Magnetic moments of SnCr2O4 (Ama2)

The starting structure is that of PbAl2O4 (Ama2), with Al replaced by Cr, and Pb replaced by Sn.

Method
VASP relaxed the atoms and the lattice in PBE+U, with PBE PAW potentials (O, Cr_pv, Sn_d), a 520 eV cutoff, Gaussian smearing of 0.05 eV, U = 3.7 eV on Cr d and 3×5×5 k-points along the computed cell's own vectors. r2SCAN was run once at that geometry, with no U, from the same starting spins. Its potential for Cr has the 3p shell in the core. The spins are collinear and spin–orbit coupling is left out, so no moment has an orbital part. An atom's moment is the part within a sphere round it, so the atoms' moments needn't add up to the cell's. In a test, such moments on V to Ni lay typically 0.2 to 0.4 μB from measured ordered moments. In a test, a search of spin orders like the one below ended with antiparallel spins for three in four known antiferromagnets, and with parallel ones for seven in eight ferromagnets.

Computing times, on virtual CPUs of a shared Intel Xeon server
Method | k-points | Work | Runs | Total CPU time
PBE+U (VASP) | 3×5×5 | 1 cell of 14 atoms, relaxed | 10 | 5.7 h
r2SCAN (VASP) | 3×5×5 | 1 cell of 14 atoms, fixed geometry | 1 | 29 min
A total includes any relaxation, mostly from another method's geometry, and further runs for band edges, spin states, other properties or references, whose cells and meshes can differ.

The PBE+U formation energy is against the pure elements, each relaxed by the same method but with no U on Cr. It includes the fitted corrections of Wang et al. (2021) that the Materials Project uses: −0.687 eV for each O and −1.999 eV for each Cr. In a test on known compounds, such values lay typically 0.05 eV per atom from measured enthalpies, and over 0.18 in one case of ten. It doesn't show whether the crystal is stable against other compounds.

Structure
The crystal is orthorhombic (Ama2). Its 14-atom cell in extended XYZ format, in Å:
14
Lattice="8.4195 0 0 0 5.3565 2.6054 0 -5.3565 2.6054" pbc="T T T"
O 6.315 1.814 1.682
O 2.105 -1.814 1.682
O 4.21 0 1.789
O 0 0 1.789
O 4.759 -3.26 1.76
O 3.661 3.26 1.76
O 0.549 3.26 1.76
O 7.87 -3.26 1.76
Cr 4.546 1.71 2.46
Cr 3.873 -1.71 2.46
Cr 8.083 1.71 2.46
Cr 0.336 -1.71 2.46
Sn 6.315 -4.667 2.496
Sn 2.105 4.667 2.496

Spin moments in μB, in the same order of atoms:
PBE+U: −0.05 −0.05 −0.10 −0.10 −0.05 −0.05 −0.05 −0.05 2.98 2.98 2.98 2.98 0.02 0.02
r2SCAN: −0.03 −0.03 −0.09 −0.09 −0.02 −0.02 −0.02 −0.02 2.92 2.92 2.92 2.92 0.03 0.03

Results
Net spin moment of the 14-atom cell: PBE+U gives 12.00 μB, r2SCAN gives 12.00 μB
Formation energy: PBE+U gives −1.753 eV/atom
Volume: PBE+U gives 16.79 Å³ per atom

In PBE+U the state given has parallel spins, and a gap at the computed k-points. Its spins started with sizes of 4 μB on Cr. The crystal was first relaxed from a start with parallel spins, and two other patterns of signs were then tried at that geometry. The first state is the one given. The nearest other had antiparallel spins that cancel, and lay 7 meV per atom of Cr above it. So small a difference leaves the true order open. The relaxation kept the symmetry of the atoms and their starting spins. Any distortions of under 0.02 Å were then averaged out.